Computed properties of K2TaNbS6 (Pmm2)

K2TaNbS6 was built from K2TaNbO6 (Pmm2; itself made from KNbO3 by substitution) by replacing O by S.

The geometry is from PBE (VASP, 520 eV cutoff) under symmetry constraints. Values from the machine-learned potential MACE-MPA-0 follow a separate relaxation.

Computing times, on virtual CPUs of a shared server
Method | k-points | One run
PBE (VASP) | 6×3×6 | 2.8 min on 2 CPUs
MACE-MPA-0 | n/a | under 1 s on 1 CPU
One run is the wall time to compute the 10-atom cell from scratch, at fixed geometry with those k-points, plus any analysis of its bands, orbitals and charges, which differs between methods.

A machine-learned potential finds that this structure, once disturbed, distorts and gains at least 43 meV per atom. The density of states is a broadened average over interpolated bands, and can be 20% or more from the value at the Fermi level itself. The formation energy's elemental references include the S8 molecule.

The crystal is orthorhombic (Pmm2). Its primitive cell in JSON:
{"lattice_angstrom": [[4.7151, 0.0, 0.0], [0.0, 9.4437, 0.0], [0.0, 0.0, 5.7375]], "species": ["S", "S", "S", "S", "S", "S", "K", "K", "Nb", "Ta"], "fractional": [[0.5, 0.0, 0.9572], [0.0, 0.2509, 0.9591], [0.0, 0.0, 0.4418], [0.5, 0.5, 0.957], [0.0, 0.7491, 0.9591], [0.0, 0.5, 0.4433], [0.5, 0.2508, 0.5189], [0.5, 0.7492, 0.5189], [0.0, 0.0, 0.0572], [0.0, 0.5, 0.0572]]}

Property | PBE | MACE-MPA-0
Formation energy (eV/atom) | −0.992 | −0.994
Volume per atom (Å³) | 25.55 | 25.28
Density of states at E_F (states/eV per atom) | 0.13 | n/a

It has no band gap in PBE, and the states at the Fermi level are mainly S p.

At 0 K, MACE-MPA-0 finds it unstable against strain.